CdZnPBr (R3m)

This crystal was derived from MnZnPBr (R3m; itself made from MnSe by substitution) by replacing Mn by Cd.

VASP relaxed the cell in rev-vdW-DF2, with PBE PAW potentials (P, Zn, Br, Cd), a 500 eV cutoff, Gaussian smearing of 0.1 eV.

Computing times, on virtual CPUs of a shared server
Method | k-points | One run
rev-vdW-DF2 (VASP) | 12×12×12 | 1.7 min on 2 CPUs
r2SCAN+rVV10 (VASP) | 12×12×12 | 7.1 min on 4 CPUs
One run is the wall time to compute the 4-atom cell from scratch, at fixed geometry with those k-points, plus any analysis of its bands, orbitals and charges, which differs between methods.

A machine-learned potential finds that this structure, once disturbed, distorts and gains at least 95 meV per atom. The density of states is a broadened average over interpolated bands, and can be 20% or more from the value at the Fermi level itself. The formation energy's elemental references include the Br2 molecule and orthorhombic P.

data_CdZnPBr
_symmetry_space_group_name_H-M 'R3m'
_symmetry_Int_Tables_number 160
_cell_length_a 3.937
_cell_length_b 3.937
_cell_length_c 20.111
_cell_angle_alpha 90
_cell_angle_beta 90
_cell_angle_gamma 120
loop_
_atom_site_label
_atom_site_fract_x
_atom_site_fract_y
_atom_site_fract_z
P1 0 0 0.7641
Cd1 0 0 0.0135
Zn1 0 0 0.4629
Br1 0 0 0.2596

Property | rev-vdW-DF2
Formation energy (eV/atom) | −0.381
Volume per atom (Å³) | 22.50
Density of states at E_F (states/eV per atom) | 0.13

It has no band gap in rev-vdW-DF2. Local-orbital LDA in the program SIESTA disagrees on the volume per atom, giving 20.15 Å³.